Relaxed structures: Pd3Bi2AlCl2

Hydrostatic pressure was applied to Pd3Bi2AlCl2. The atoms and the lattice relaxed at each pressure.

Pd3Bi2AlCl2 (I-4m2), unstable to distortion according to a learned potential, relaxed in r2SCAN+rVV10 (VASP):
{"group": "I-4m2", "cell": {"a": 3.618, "c": 26.62}, "sites": [["Al", "2b", 0, 0, 0.5], ["Bi", "4f", 0, 0.5, 0.1243], ["Cl", "4e", 0, 0, 0.2031], ["Pd", "2a", 0, 0, 0], ["Pd", "4f", 0, 0.5, 0.5749]]}

Pd3Bi2AlCl2 (I-4m2), at 0.5 GPa, relaxed in PBE+D3(BJ) (VASP):
{"group": "I-4m2", "cell": {"a": 3.612, "c": 26.404}, "sites": [["Al", "2b", 0, 0, 0.5], ["Bi", "4f", 0, 0.5, 0.1249], ["Cl", "4e", 0, 0, 0.2044], ["Pd", "2a", 0, 0, 0], ["Pd", "4f", 0, 0.5, 0.5754]]}

Pd3Bi2AlCl2 (I-4m2), at 1 GPa, relaxed in PBE+D3(BJ) (VASP):
{"group": "I-4m2", "cell": {"a": 3.604, "c": 26.233}, "sites": [["Al", "2b", 0, 0, 0.5], ["Bi", "4f", 0, 0.5, 0.1257], ["Cl", "4e", 0, 0, 0.2056], ["Pd", "2a", 0, 0, 0], ["Pd", "4f", 0, 0.5, 0.5759]]}

Pd3Bi2AlCl2 (I-4m2), at 2 GPa, relaxed in PBE+D3(BJ) (VASP):
{"group": "I-4m2", "cell": {"a": 3.591, "c": 25.964}, "sites": [["Al", "2b", 0, 0, 0.5], ["Bi", "4f", 0, 0.5, 0.1268], ["Cl", "4e", 0, 0, 0.2073], ["Pd", "2a", 0, 0, 0], ["Pd", "4f", 0, 0.5, 0.5767]]}

Pd3Bi2AlCl2 (I-4m2), at 2 GPa, relaxed in r2SCAN+rVV10 (VASP):
{"group": "I-4m2", "cell": {"a": 3.59, "c": 26.076}, "sites": [["Al", "2b", 0, 0, 0.5], ["Bi", "4f", 0, 0.5, 0.1266], ["Cl", "4e", 0, 0, 0.2067], ["Pd", "2a", 0, 0, 0], ["Pd", "4f", 0, 0.5, 0.5765]]}
